Relaxed structures from a DFT study of I on Ge's site in GeSi (F-43m)

They can include metastable forms and reference structures, such as a clean host or a free molecule. Learned potentials proposed many of the starting structures, and made any amorphous part.

A periodic cell (Ge26ISi27, charge +3), relaxed in r2SCAN:
54
Lattice="-8.3202 0 8.3202 0 8.3202 8.3202 -8.3202 8.3202 0" pbc="T T T"
Ge -2.821 2.823 0.036
Ge -5.518 5.515 0.079
Ge -2.792 0.03 2.796
Ge -0.04 2.815 2.82
Ge -8.235 5.513 2.806
Ge -2.774 5.499 2.781
Ge -5.494 8.231 2.828
Si -4.156 4.129 4.164
Si -6.927 6.929 4.22
Si -9.691 9.689 4.184
Ge -5.526 0.031 5.522
Ge -8.281 2.824 5.494
Ge -5.535 5.499 5.549
Ge -0.072 5.515 5.519
Ge -2.828 8.238 5.491
Ge -11.102 11.061 5.543
Ge -11.088 5.576 5.553
Ge -8.312 8.32 5.57
Ge -5.561 11.101 5.558
Si -9.704 6.95 6.939
Si -4.205 6.934 6.937
Si -6.934 9.717 6.936
Si -9.71 12.433 6.932
Si -6.952 4.182 6.954
Si -12.465 9.69 6.951
I -8.325 0.128 8.301
Ge -5.503 2.818 8.287
Ge -2.797 5.518 8.253
Ge -8.321 5.572 8.319
Ge -11.075 8.322 8.326
Ge -5.565 8.322 8.315
Ge -8.319 11.079 8.322
Si -9.686 4.182 9.688
Si -12.425 6.93 9.711
Si -6.939 6.95 9.701
Si -9.707 9.718 9.704
Si -4.174 9.69 9.691
Si -6.923 12.427 9.715
Si -12.471 12.513 9.732
Si -9.879 15.035 9.898
Si -15.014 9.91 9.951
Ge -5.557 5.572 11.084
Ge -8.328 8.322 11.071
Ge -11.084 11.102 11.077
Ge -5.53 11.06 11.107
Si -9.705 6.933 12.43
Si -6.949 9.691 12.459
Si -12.483 9.761 12.477
Si -15.228 12.509 12.49
Si -9.74 12.514 12.465
Si -12.482 15.248 12.477
Si -9.954 9.928 15.001
Si -15.073 15.043 15.077
Si -12.496 12.514 15.223

A periodic cell (Ge26ISi27, charge +1), relaxed in r2SCAN:
54
Lattice="-8.3202 0 8.3202 0 8.3202 8.3202 -8.3202 8.3202 0" pbc="T T T"
Ge -2.783 2.777 0.044
Ge -5.509 5.508 0.024
Ge -2.818 0.019 2.812
Ge -0.026 2.811 2.824
Ge -8.295 5.51 2.809
Ge -2.777 5.518 2.777
Ge -5.502 8.258 2.818
Si -4.157 4.136 4.163
Si -6.94 6.925 4.185
Si -9.706 9.694 4.17
Ge -5.511 0.02 5.503
Ge -8.278 2.777 5.536
Ge -5.543 5.518 5.544
Ge -0.029 5.508 5.521
Ge -2.779 8.245 5.541
Ge -11.089 11.074 5.55
Ge -8.322 8.314 5.558
Ge -5.546 11.079 5.559
Si -6.935 4.177 6.947
Si -9.711 6.931 6.93
Si -4.183 6.916 6.945
Si -12.469 9.696 6.933
Si -6.935 9.704 6.938
Si -9.705 12.466 6.937
Ge -5.495 2.814 8.292
Ge -2.799 5.508 8.291
Ge -8.318 5.561 8.323
Ge -11.084 8.315 8.318
Ge -5.556 8.311 8.321
Ge -8.317 11.085 8.324
I -16.538 8.329 8.424
Si -9.692 4.177 9.706
Si -12.456 6.924 9.7
Si -6.925 6.932 9.715
Si -9.704 9.705 9.706
Si -4.177 9.696 9.708
Si -12.463 12.485 9.725
Si -6.933 12.477 9.707
Si -14.994 9.979 9.962
Si -9.983 15.03 9.962
Ge -8.321 8.311 11.083
Ge -11.082 11.081 11.094
Ge -5.549 11.083 11.092
Ge -13.865 13.86 11.096
Si -9.696 6.916 12.456
Si -12.459 9.715 12.501
Si -6.933 9.696 12.463
Si -15.235 12.484 12.498
Si -9.71 12.47 12.49
Si -12.478 15.238 12.485
Ge -11.089 13.857 13.871
Si -14.999 15.032 14.982
Si -9.83 9.827 15.131
Si -12.468 12.468 15.249

A periodic cell (Ge26ISi27, charge +1, atomic moments summing to 0.8 μB), relaxed in r2SCAN:
54
Lattice="-8.3202 0 8.3202 0 8.3202 8.3202 -8.3202 8.3202 0" pbc="T T T"
Ge -2.785 2.804 0.042
Ge -5.49 5.505 0.029
Ge -2.816 0.035 2.83
Ge -5.543 2.779 2.778
Ge -0.023 2.809 2.796
Ge -8.294 5.508 2.824
Ge -2.772 5.553 2.781
Ge -5.536 8.295 2.78
Si -4.155 4.168 4.165
Si -6.936 6.948 4.17
Si -9.701 9.722 4.175
Ge -5.491 0.038 5.505
Ge -8.282 2.803 5.536
Ge -11.093 5.548 5.546
Ge -5.541 5.554 5.545
Ge -2.8 8.298 5.521
Ge -5.555 11.085 5.543
Ge -8.322 8.325 5.551
Ge -11.078 11.113 5.556
Si -6.931 4.194 6.941
Si -9.71 6.943 6.928
Si -4.169 6.949 6.945
Si -12.459 9.723 6.935
Si -6.938 9.718 6.934
Si -9.691 12.506 6.948
I -8.421 16.381 8.239
Ge -5.52 2.812 8.288
Ge -2.81 5.523 8.307
Ge -8.321 5.568 8.319
Ge -11.086 8.325 8.317
Ge -5.558 8.327 8.322
Ge -8.32 11.096 8.321
Si -9.696 4.193 9.711
Si -12.465 6.946 9.704
Si -6.932 6.944 9.711
Si -9.707 9.719 9.703
Si -4.173 9.708 9.709
Si -12.491 12.479 9.712
Si -6.934 12.481 9.705
Si -15.055 9.948 9.894
Si -9.954 15.046 9.964
Ge -5.557 5.539 11.086
Ge -8.321 8.328 11.084
Ge -11.101 11.085 11.084
Si -9.694 6.948 12.475
Si -12.49 9.716 12.473
Si -6.932 9.708 12.469
Si -15.248 12.478 12.474
Si -9.726 12.464 12.487
Si -12.489 15.245 12.475
Ge -8.328 5.528 13.836
Si -14.985 15.049 15.015
Si -9.879 9.897 15.088
Si -12.469 12.464 15.236

A periodic cell (Ge26ISi27, charge -1), relaxed in r2SCAN:
54
Lattice="-8.3202 0 8.3202 0 8.3202 8.3202 -8.3202 8.3202 0" pbc="T T T"
Ge -5.548 2.84 2.769
Ge -2.831 0.072 2.856
Si -6.974 7.013 4.095
Si -4.161 4.249 4.159
Si -9.697 9.78 4.172
Ge -5.462 0.071 5.49
Ge -5.519 5.694 5.508
Ge -8.331 8.358 5.543
Ge -2.768 2.851 5.552
Ge -11.075 5.528 5.569
Ge -8.248 2.76 5.656
Si -6.882 4.294 6.892
Si -9.709 6.97 6.932
Si -6.926 9.732 6.936
Si -12.467 9.78 6.943
Si -4.099 7.014 6.954
Si -9.685 12.54 6.954
Ge -5.614 2.805 8.283
Ge -8.314 5.594 8.325
Ge -11.099 8.357 8.311
Ge -5.531 8.351 8.335
Ge -8.321 11.111 8.32
Ge -10.981 2.756 8.39
Ge -2.912 5.458 8.353
I -8.241 15.41 8.401
Si -15.651 9.814 9.309
Si -12.546 7.014 9.669
Si -6.919 6.969 9.721
Si -9.704 9.732 9.715
Si -4.159 9.76 9.716
Si -12.551 12.399 9.743
Si -6.952 12.531 9.69
Si -9.748 4.295 9.757
Si -10.097 14.943 10.09
Ge -14.07 8.464 10.891
Ge -8.357 2.808 11.026
Ge -11.131 5.693 11.122
Ge -8.304 8.352 11.108
Ge -11.123 11.043 11.134
Ge -13.864 13.869 11.096
Ge -8.367 13.751 11.247
Si -15.216 12.401 12.411
Si -9.683 7.012 12.539
Si -12.484 9.58 12.477
Si -6.922 9.759 12.481
Si -12.464 15.247 12.495
Si -9.726 12.363 12.595
Ge -8.283 5.462 13.729
Ge -13.826 11.044 13.838
Ge -10.888 8.454 14.07
Si -14.872 14.948 14.87
Si -12.367 12.36 15.239
Si -9.228 9.741 15.729
Ge -13.714 13.749 16.598

A periodic cell (Ge26ISi27, charge -1, atomic moments summing to 0.9 μB), relaxed in r2SCAN:
54
Lattice="-8.3202 0 8.3202 0 8.3202 8.3202 -8.3202 8.3202 0" pbc="T T T"
Ge -5.58 2.87 2.737
Ge -2.85 0.14 2.842
Ge -8.371 5.494 2.88
Si -4.162 4.222 4.152
Si -6.962 6.97 4.151
Si -9.699 9.784 4.188
Ge -5.448 0.101 5.447
Ge -5.55 5.599 5.545
Ge -8.309 2.744 5.586
Ge -2.744 2.875 5.569
Ge -8.33 8.355 5.552
Si -6.927 4.191 6.918
Si -9.709 6.953 6.926
Si -12.444 9.771 6.922
Si -6.938 9.752 6.934
Si -4.155 6.973 6.954
Si -9.673 12.597 6.961
Ge -11.056 2.765 8.316
Ge -5.579 2.76 8.3
Ge -13.776 5.516 8.265
Ge -8.319 5.562 8.316
Ge -11.083 8.354 8.306
Ge -5.556 8.354 8.325
Ge -8.32 11.145 8.317
Ge -2.875 5.505 8.363
I -8.304 15.715 8.422
Si -15.311 9.738 9.644
Si -9.719 4.197 9.71
Si -12.486 6.973 9.677
Si -6.93 6.954 9.707
Si -9.702 9.749 9.7
Si -4.195 9.785 9.693
Si -12.538 12.428 9.714
Si -6.966 12.598 9.67
Si -10.13 15.009 10.126
Ge -13.909 8.351 11.05
Ge -8.324 2.78 11.059
Ge -11.091 5.604 11.089
Ge -5.541 5.551 11.088
Ge -8.309 8.353 11.083
Ge -11.113 11.079 11.108
Si -6.927 9.768 12.447
Si -15.238 12.451 12.433
Si -9.682 6.974 12.487
Si -12.48 9.667 12.481
Si -9.721 12.419 12.543
Si -12.455 15.277 12.454
Ge -8.261 5.531 13.785
Ge -13.85 11.085 13.846
Ge -11.044 8.355 13.917
Ge -11.092 13.869 13.86
Si -14.917 15.118 14.925
Si -12.43 12.442 15.236
Si -9.616 9.698 15.349

A periodic cell (Ge26ISi27, charge -3), relaxed in r2SCAN:
54
Lattice="-8.3202 0 8.3202 0 8.3202 8.3202 -8.3202 8.3202 0" pbc="T T T"
Ge -2.681 2.708 0.042
Ge -0.057 2.706 2.666
Ge -5.579 2.856 2.754
Ge -8.377 5.527 2.849
Si -6.96 7.033 4.09
Si -9.776 9.744 4.146
Si -4.188 4.257 4.164
Ge -5.549 5.697 5.532
Ge -8.357 8.364 5.532
Ge -5.571 0.224 5.556
Ge -2.778 2.865 5.561
Ge -8.368 2.807 5.661
Si -6.919 4.271 6.902
Si -9.739 6.971 6.929
Si -4.103 7.032 6.941
Si -6.94 9.739 6.926
Si -9.698 12.582 6.937
Si -12.505 9.857 6.97
I -8.143 15.295 8.113
Ge -8.35 5.584 8.333
Ge -11.136 8.377 8.304
Ge -5.548 8.358 8.339
Ge -8.331 11.14 8.309
Ge -5.675 2.811 8.358
Ge -2.862 5.525 8.362
Si -15.675 9.659 9.295
Si -12.567 7.021 9.682
Si -6.945 6.968 9.725
Si -9.726 9.759 9.707
Si -12.54 12.448 9.708
Si -6.955 12.577 9.679
Si -9.768 4.235 9.751
Si -4.16 9.738 9.756
Si -9.919 15.193 9.905
Ge -14.064 8.51 10.897
Ge -5.593 5.505 11.093
Ge -11.132 5.678 11.108
Ge -8.328 8.374 11.116
Ge -11.146 11.075 11.134
Ge -11.245 16.593 11.235
Si -15.289 12.335 12.363
Si -9.711 7.021 12.547
Si -12.489 9.577 12.476
Si -6.989 9.85 12.486
Si -9.72 12.448 12.524
Si -12.684 15.165 12.668
Ge -8.29 5.452 13.703
Ge -13.832 11.048 13.824
Ge -11.102 13.828 13.895
Ge -10.919 8.512 14.047
Si -14.515 14.697 14.487
Si -12.371 12.337 15.279
Si -9.311 9.656 15.666
Ge -13.728 13.771 16.587

A periodic cell (Ge26ISi27, charge -2, atomic moments summing to 0.4 μB), relaxed in r2SCAN:
54
Lattice="-8.3202 0 8.3202 0 8.3202 8.3202 -8.3202 8.3202 0" pbc="T T T"
Ge -2.813 0.084 2.834
Ge -5.549 2.835 2.767
Ge -8.349 5.429 2.939
Si -6.953 7.009 4.101
Si -4.155 4.238 4.161
Si -9.688 9.782 4.167
Ge -5.48 0.081 5.505
Ge -5.519 5.673 5.522
Ge -8.323 8.355 5.542
Ge -2.758 2.846 5.562
Ge -11.08 5.535 5.558
Ge -8.283 2.752 5.671
Si -6.884 4.264 6.906
Si -9.707 6.968 6.932
Si -4.096 7.016 6.949
Si -6.925 9.742 6.935
Si -12.471 9.782 6.951
Si -9.684 12.562 6.954
Ge -10.967 2.751 8.35
Ge -5.633 2.772 8.321
Ge -13.701 5.428 8.293
Ge -8.31 5.588 8.326
Ge -11.096 8.355 8.317
Ge -5.53 8.356 8.332
Ge -8.316 11.129 8.322
Ge -2.918 5.453 8.352
I -8.28 15.303 8.364
Si -15.654 9.713 9.305
Si -9.732 4.264 9.75
Si -12.537 7.01 9.687
Si -6.916 6.971 9.722
Si -9.702 9.742 9.714
Si -4.149 9.772 9.704
Si -12.558 12.393 9.735
Si -6.943 12.549 9.697
Si -10.112 14.908 10.126
Ge -14.066 8.476 10.892
Ge -8.32 2.776 11.005
Ge -11.112 5.673 11.119
Ge -8.304 8.357 11.109
Ge -11.128 11.045 11.139
Ge -13.855 13.871 11.101
Si -15.221 12.395 12.4
Si -9.686 7.015 12.542
Si -12.483 9.563 12.476
Si -6.931 9.771 12.489
Si -12.463 15.273 12.492
Si -9.718 12.366 12.593
Ge -8.282 5.455 13.72
Ge -13.82 11.045 13.831
Ge -10.893 8.481 14.064
Si -14.84 14.917 14.857
Si -12.367 12.367 15.242
Si -9.257 9.67 15.701

A periodic cell (Ge26ISi27, atomic moments summing to 0.4 μB), relaxed in r2SCAN:
54
Lattice="-8.3202 0 8.3202 0 8.3202 8.3202 -8.3202 8.3202 0" pbc="T T T"
Ge -2.759 2.754 0.004
I -7.988 7.906 0.315
Ge -0.03 2.796 2.781
Ge -8.336 5.504 2.836
Ge -5.477 8.314 2.843
Si -4.173 4.174 4.148
Si -6.945 6.948 4.163
Si -9.724 9.714 4.16
Ge -5.519 0.041 5.477
Ge -2.781 2.79 5.539
Ge -5.553 5.553 5.546
Ge -8.333 8.329 5.546
Ge -2.734 8.306 5.587
Ge -5.535 11.081 5.555
Si -6.947 4.176 6.922
Si -9.718 6.939 6.924
Si -4.167 6.942 6.938
Si -12.48 9.716 6.918
Si -6.942 9.718 6.933
Si -9.712 12.5 6.931
Ge -5.538 2.801 8.289
Ge -13.799 5.497 8.308
Ge -2.826 5.513 8.313
Ge -8.326 5.555 8.314
Ge -11.095 8.329 8.309
Ge -5.56 8.321 8.319
Ge -8.326 11.108 8.315
Si -9.717 4.175 9.696
Si -12.475 6.945 9.697
Si -6.936 6.933 9.706
Si -9.71 9.719 9.699
Si -4.186 9.73 9.694
Si -12.487 12.46 9.718
Si -6.953 12.527 9.687
Si -15.041 9.913 9.913
Si -10.003 15.04 9.978
Ge -11.093 5.551 11.09
Ge -8.323 8.322 11.08
Ge -2.844 8.357 11.122
Ge -11.087 11.083 11.105
Ge -5.572 11.122 11.069
Ge -13.873 13.855 11.09
Si -9.703 6.943 12.474
Si -12.433 9.706 12.528
Si -6.95 9.732 12.455
Si -15.243 12.456 12.475
Si -9.711 12.453 12.516
Si -12.489 15.251 12.474
Ge -8.328 5.513 13.816
Ge -8.322 11.076 13.881
Ge -11.099 13.859 13.863
Si -14.969 15.03 14.953
Si -9.706 9.744 15.26
Si -12.439 12.447 15.252

A periodic cell (Ge26ISi27, atomic moments summing to 1.2 μB), relaxed in r2SCAN:
54
Lattice="-8.3202 0 8.3202 0 8.3202 8.3202 -8.3202 8.3202 0" pbc="T T T"
Ge -2.768 2.781 0.026
Ge -2.835 0.052 2.842
Ge -5.557 2.807 2.766
Ge -0.018 2.79 2.78
Ge -8.324 5.497 2.838
Ge -5.53 8.306 2.791
Si -4.153 4.18 4.165
Si -6.943 6.943 4.164
Si -9.7 9.727 4.182
Ge -5.477 0.053 5.486
Ge -5.534 11.07 5.545
Ge -8.296 2.779 5.556
Ge -5.538 5.565 5.553
Ge -8.322 8.32 5.556
Ge -2.756 8.317 5.564
Ge -11.07 11.13 5.567
Si -6.925 4.18 6.932
Si -9.71 6.93 6.931
Si -12.455 9.729 6.938
Si -6.931 9.714 6.94
Si -4.149 6.946 6.952
Si -9.677 12.529 6.962
Ge -5.534 2.794 8.3
Ge -13.803 5.498 8.319
Ge -8.318 5.548 8.322
Ge -11.084 8.321 8.318
Ge -5.547 8.32 8.328
Ge -8.317 11.097 8.324
Ge -11.134 13.832 8.336
I -8.27 16.092 8.372
Si -9.708 4.181 9.715
Si -12.475 6.943 9.698
Si -6.926 6.931 9.714
Si -9.701 9.714 9.71
Si -4.177 9.727 9.71
Si -12.494 12.452 9.718
Si -6.95 12.52 9.691
Si -15.095 9.892 9.858
Si -9.977 15.06 9.996
Ge -11.086 5.566 11.102
Ge -8.31 8.32 11.092
Ge -11.097 11.07 11.106
Ge -13.868 13.844 11.095
Si -9.686 6.947 12.492
Si -12.466 9.681 12.496
Si -6.931 9.727 12.467
Si -15.243 12.449 12.467
Si -9.709 12.441 12.512
Si -12.48 15.245 12.481
Ge -16.622 13.833 13.826
Ge -11.092 13.845 13.871
Si -14.961 15.06 14.985
Si -9.795 9.847 15.172
Si -12.45 12.442 15.254

A periodic cell (Ge26ISi27, charge +2, atomic moments summing to 0.4 μB), relaxed in r2SCAN:
54
Lattice="-8.3202 0 8.3202 0 8.3202 8.3202 -8.3202 8.3202 0" pbc="T T T"
Ge -2.813 2.813 0.035
Ge -5.516 5.519 0.047
Ge -2.811 0.038 2.812
Ge -0.035 2.811 2.813
Ge -8.269 5.518 2.804
Ge -2.775 5.513 2.778
Ge -5.506 8.247 2.814
Si -4.157 4.14 4.163
Si -6.935 6.929 4.201
Si -9.696 9.699 4.182
Ge -5.512 0.038 5.508
Ge -8.285 2.811 5.506
Ge -5.54 5.513 5.547
Ge -0.045 5.517 5.516
Ge -11.091 5.562 5.549
Ge -2.812 8.247 5.507
Ge -11.092 11.081 5.549
Ge -8.316 8.319 5.564
Ge -5.558 11.094 5.555
Si -6.948 4.183 6.948
Si -9.708 6.944 6.933
Si -4.195 6.93 6.941
Si -12.461 9.7 6.943
Si -6.935 9.714 6.937
Si -9.703 12.461 6.939
I -8.316 0.073 8.325
Ge -5.509 2.812 8.285
Ge -2.804 5.517 8.278
Ge -8.321 5.571 8.32
Ge -11.078 8.32 8.323
Ge -5.561 8.321 8.318
Ge -8.319 11.085 8.322
Si -9.692 4.183 9.693
Si -12.442 6.93 9.704
Si -6.933 6.945 9.706
Si -9.705 9.714 9.704
Si -4.179 9.702 9.699
Si -12.476 12.497 9.725
Si -6.932 12.46 9.706
Si -15.036 9.917 9.925
Si -9.942 15.044 9.943
Ge -5.554 5.56 11.087
Ge -8.324 8.321 11.076
Ge -11.086 11.095 11.082
Ge -5.542 11.082 11.097
Si -9.701 6.93 12.442
Si -12.48 9.742 12.481
Si -6.942 9.701 12.457
Si -15.236 12.496 12.485
Si -9.727 12.498 12.472
Si -12.483 15.249 12.478
Si -9.912 9.903 15.048
Si -15.022 15.046 15.018
Si -12.488 12.498 15.232

A periodic cell (Ge26ISi27, charge +1), relaxed in r2SCAN:
54
Lattice="-8.3202 0 8.3202 0 8.3202 8.3202 -8.3202 8.3202 0" pbc="T T T"
Ge -2.814 5.509 2.732
Ge -5.576 8.252 2.739
Ge -0.08 2.782 2.8
Si -4.192 4.128 4.121
Si -6.962 6.922 4.143
Si -9.747 9.669 4.136
Ge -2.816 2.728 5.5
Ge -5.58 5.509 5.5
Ge -0.081 5.504 5.509
Ge -2.838 8.248 5.477
Ge -8.357 8.292 5.524
Ge -5.591 11.06 5.522
Si -6.952 4.149 6.91
Si -9.731 6.902 6.904
Si -4.203 6.898 6.893
Si -12.5 9.668 6.887
Si -6.968 9.681 6.905
Si -9.742 12.436 6.895
Ge -5.511 2.785 8.233
Ge -2.799 5.508 8.241
Ge -8.345 5.52 8.29
Ge -11.111 8.292 8.278
Ge -5.584 8.279 8.274
Ge -8.352 11.059 8.284
Ge -2.818 11.085 8.316
Ge -5.543 13.815 8.327
I -16.498 8.446 8.456
Si -9.726 4.147 9.68
Si -12.492 6.922 9.672
Si -6.962 6.912 9.672
Si -9.731 9.682 9.668
Si -4.203 9.665 9.661
Si -6.96 12.433 9.674
Si -12.498 12.468 9.683
Si -9.894 15.056 9.82
Si -14.541 10.465 10.409
Ge -5.59 5.51 11.047
Ge -8.36 8.279 11.049
Ge -11.111 11.065 11.044
Ge -2.836 8.299 11.084
Ge -5.571 11.048 11.063
Ge -8.304 13.813 11.094
Si -9.745 6.902 12.43
Si -12.522 9.715 12.43
Si -6.974 9.665 12.43
Si -9.748 12.456 12.441
Si -12.516 15.198 12.442
Si -15.273 12.464 12.457
Ge -5.557 8.298 13.8
Ge -8.315 11.088 13.817
Ge -11.117 13.839 13.838
Si -9.866 9.784 15.085
Si -15.148 15.059 15.063
Si -12.517 12.454 15.205

A periodic cell (Ge26ISi27, charge +1), relaxed in r2SCAN:
54
Lattice="-8.3202 0 8.3202 0 8.3202 8.3202 -8.3202 8.3202 0" pbc="T T T"
Ge -0.041 2.81 2.783
Ge -5.532 8.29 2.773
Si -4.181 4.171 4.129
Si -9.731 9.72 4.146
Si -6.963 6.956 4.151
Ge -5.54 0.105 5.488
Ge -2.794 2.792 5.522
Ge -0.076 5.528 5.489
Ge -5.566 5.553 5.513
Ge -8.344 8.343 5.531
Ge -2.815 8.286 5.492
Si -6.965 4.204 6.915
Si -9.733 6.96 6.902
Si -4.203 6.953 6.914
Si -12.492 9.749 6.921
Si -6.962 9.736 6.909
Si -9.743 12.502 6.917
Ge -5.538 2.845 8.283
Ge -2.827 5.548 8.282
Ge -8.347 5.585 8.296
Ge -11.113 8.341 8.287
Ge -5.581 8.345 8.291
Ge -8.35 11.116 8.293
Ge -2.808 11.115 8.327
Ge -5.531 13.843 8.324
Si -9.714 4.187 9.676
Si -12.484 6.946 9.666
Si -6.953 6.963 9.682
Si -9.733 9.731 9.675
Si -4.193 9.716 9.684
Si -12.498 12.528 9.711
Si -6.962 12.503 9.675
Si -15.104 9.909 9.855
Si -9.94 15.124 9.887
Ge -11.115 5.547 11.06
Ge -5.582 5.583 11.085
Ge -8.344 8.344 11.056
Ge -2.829 8.353 11.104
Ge -11.11 11.114 11.06
Ge -5.571 11.116 11.054
Ge -8.322 13.864 11.091
Si -9.722 6.947 12.426
Si -6.965 9.744 12.43
Si -9.754 12.523 12.447
Si -12.499 9.753 12.459
Si -15.268 12.513 12.47
Si -12.532 15.283 12.483
Ge -8.322 11.152 13.808
Ge -11.127 13.898 13.846
Ge -13.893 11.114 13.852
Si -14.778 14.818 14.707
Si -9.868 9.871 15.08
Si -12.487 12.491 15.225
I -8.236 8.308 16.546

A periodic cell (Ge26ISi27, atomic moments summing to 0.4 μB), relaxed in r2SCAN:
54
Lattice="-8.3202 0 8.3202 0 8.3202 8.3202 -8.3202 8.3202 0" pbc="T T T"
I -8.317 8.37 0.219
Ge -5.601 8.199 2.724
Ge -2.786 5.504 2.757
Ge -8.358 11.073 2.809
Si -4.177 4.129 4.144
Si -6.964 6.895 4.167
Si -9.727 9.672 4.156
Ge -2.778 2.749 5.528
Ge -5.568 5.502 5.535
Ge -0.032 5.539 5.539
Ge -8.349 8.282 5.549
Ge -2.863 8.281 5.463
Ge -5.599 11.06 5.537
Si -6.936 4.123 6.939
Si -9.724 6.883 6.924
Si -4.19 6.912 6.912
Si -12.469 9.672 6.898
Si -6.96 9.682 6.928
Si -9.713 12.479 6.918
Ge -8.33 5.504 8.316
Ge -2.799 5.515 8.277
Ge -11.098 8.284 8.299
Ge -5.577 8.281 8.305
Ge -13.83 11.062 8.266
Ge -8.344 11.066 8.302
Ge -2.803 11.071 8.329
Ge -5.523 13.809 8.307
Si -9.706 4.122 9.707
Si -12.479 6.891 9.681
Si -6.947 6.902 9.701
Si -9.714 9.681 9.688
Si -4.195 9.672 9.69
Si -12.498 12.459 9.689
Si -6.955 12.459 9.68
Si -9.917 15.085 9.875
Si -14.49 10.45 10.464
Ge -8.342 8.281 11.076
Ge -2.834 8.307 11.121
Ge -11.112 11.053 11.052
Ge -5.571 11.067 11.075
Ge -13.902 13.811 11.079
Ge -8.328 13.8 11.123
Si -12.587 9.722 12.388
Si -12.506 15.2 12.447
Si -9.732 6.911 12.464
Si -6.949 9.668 12.454
Si -9.748 12.425 12.47
Si -15.295 12.47 12.486
Ge -5.504 8.303 13.794
Ge -8.313 11.058 13.855
Ge -11.12 13.825 13.853
Si -15.055 15.097 15.041
Si -9.865 9.752 15.121
Si -12.502 12.426 15.227

A periodic cell (Ge26ISi27, charge -1), relaxed in r2SCAN:
54
Lattice="-8.3202 0 8.3202 0 8.3202 8.3202 -8.3202 8.3202 0" pbc="T T T"
Ge -2.8 2.776 0.041
Ge -0.076 2.773 2.769
Si -4.159 4.169 4.133
Si -6.929 6.943 4.113
Si -9.731 9.68 4.136
Ge -2.787 2.746 5.506
Ge -8.255 2.773 5.498
Ge -5.538 5.567 5.514
Ge -8.327 8.297 5.519
Ge -5.53 11.021 5.521
Ge -8.323 13.804 5.506
Ge -2.728 8.263 5.563
Si -6.917 4.175 6.889
Si -9.712 6.912 6.9
Si -4.137 6.923 6.919
Si -12.477 9.679 6.883
Si -6.94 9.688 6.911
Si -9.706 12.46 6.905
Ge -5.521 2.772 8.218
I -8.329 0.082 8.282
Ge -8.32 5.528 8.293
Ge -11.091 8.299 8.286
Ge -5.549 8.292 8.297
Ge -8.318 11.068 8.292
Ge -11.101 13.806 8.29
Ge -5.536 13.828 8.318
Si -9.728 4.178 9.696
Si -12.503 6.947 9.681
Si -6.924 6.908 9.688
Si -9.698 9.69 9.674
Si -4.165 9.681 9.696
Si -12.494 12.413 9.702
Si -6.931 12.463 9.682
Si -9.792 15.107 9.768
Si -14.541 10.481 10.392
Ge -11.105 5.571 11.072
Ge -13.879 8.305 11.057
Ge -8.313 8.293 11.064
Ge -11.092 11.021 11.082
Ge -5.532 11.067 11.079
Ge -13.874 13.811 11.058
Ge -8.292 13.826 11.081
Ge -11.117 16.599 11.087
Si -6.918 9.685 12.447
Si -15.229 12.41 12.436
Si -9.693 6.922 12.474
Si -12.448 9.617 12.485
Si -9.71 12.434 12.457
Si -12.481 15.187 12.456
Ge -13.85 16.603 13.816
Ge -11.082 13.811 13.851
Si -10.448 10.471 14.49
Si -15.166 15.104 15.137
Si -12.478 12.437 15.223

A periodic cell (Ge26ISi27, charge -1), relaxed in r2SCAN:
54
Lattice="-8.3202 0 8.3202 0 8.3202 8.3202 -8.3202 8.3202 0" pbc="T T T"
Ge -2.723 0.182 2.818
Ge -5.539 2.805 2.758
Si -4.132 4.181 4.145
Si -6.929 6.945 4.117
Si -9.614 9.813 4.179
Ge -11.026 5.498 5.545
Ge -5.559 5.54 5.518
Ge -13.704 8.279 5.471
Ge -8.296 8.321 5.53
Ge -2.845 8.293 5.453
Ge -8.221 2.677 5.584
Ge -11.043 11.141 5.552
Si -6.871 4.127 6.943
Si -9.661 6.918 6.923
Si -4.171 6.92 6.912
Si -12.424 9.717 6.909
Si -6.905 9.713 6.92
Si -9.661 12.538 6.925
I -8.801 15.951 8.16
Ge -11.046 2.774 8.334
Ge -13.815 5.526 8.294
Ge -8.272 5.523 8.304
Ge -2.812 5.507 8.288
Ge -11.048 8.313 8.293
Ge -5.522 8.319 8.316
Ge -13.819 11.036 8.334
Ge -8.295 11.105 8.296
Si -15.33 9.695 9.559
Si -9.655 4.163 9.716
Si -6.893 6.918 9.701
Si -12.465 6.957 9.679
Si -9.672 9.71 9.686
Si -4.153 9.742 9.697
Si -12.478 12.436 9.665
Si -6.928 12.512 9.684
Si -10.437 14.675 10.429
Ge -13.927 8.345 10.996
Ge -11.075 5.558 11.062
Ge -8.278 8.32 11.07
Ge -16.533 11.107 11.062
Ge -11.073 11.072 11.074
Ge -8.324 13.807 11.145
Ge -13.801 13.85 11.066
Si -9.68 6.942 12.448
Si -12.514 9.698 12.401
Si -15.202 12.502 12.445
Si -12.297 15.19 12.365
Si -6.85 9.662 12.468
Si -9.655 12.368 12.539
Ge -8.276 5.529 13.801
Ge -13.848 11.085 13.836
Si -9.807 9.72 15.136
Si -15.063 15.184 15.053
Si -12.441 12.454 15.226
